Relaxed structures: GeSb2Te4

Films of GeSb2Te4 with (10-11) faces were cut to different thicknesses. Each has the bulk's composition, and bare surfaces. Indices refer to the conventional cell of the ordered crystal (R-3m). The in-plane lattice was held at the bulk's, and all atoms relaxed.

The (10-11) surface of GeSb2Te4 (R-3m), 7.3 Å film, relaxed in PBEsol (VASP):
14
Lattice="13.1715 -0.0001 0 -0.6843 4.1904 0 0 0 19.8049" pbc="T T F"
Te 7.874 3.437 6.208
Sb 6.608 1.079 7.157
Te 1.796 0.293 7.736
Ge -0.175 2.122 8.643
Te 10.392 3.848 8.612
Sb 4.544 2.893 8.914
Te 8.495 1.387 9.549
Te 3.308 0.54 10.256
Sb 6.574 3.225 10.891
Te 0.727 2.27 11.193
Ge 11.294 3.995 11.162
Te 10.007 1.634 12.069
Sb 5.195 0.848 12.648
Te 3.245 2.681 13.597

The (10-11) surface of GeSb2Te4 (R-3m), 11.0 Å film, relaxed in PBEsol (VASP):
21
Lattice="13.1715 -0.0001 0 -0.6843 4.1904 0 0 0 23.4654" pbc="T T F"
Te 8.366 3.517 6.359
Te 1.601 0.262 7.357
Sb 7.214 1.178 7.473
Ge 12.627 2.062 8.187
Sb 4.628 2.907 8.587
Te 10.394 3.849 9.221
Te 3.188 0.521 9.642
Te 8.597 1.404 10.072
Te 0.614 2.251 10.629
Sb 6.274 3.176 10.932
Ge 11.803 4.079 11.733
Sb 4.844 0.791 12.534
Te 10.505 1.715 12.837
Te 2.522 2.563 13.394
Te 7.931 3.446 13.823
Te 0.724 0.118 14.245
Sb 6.491 1.06 14.878
Ge 11.663 1.905 15.279
Sb 3.904 2.789 15.992
Te 9.517 3.705 16.109
Te 2.753 0.45 17.107
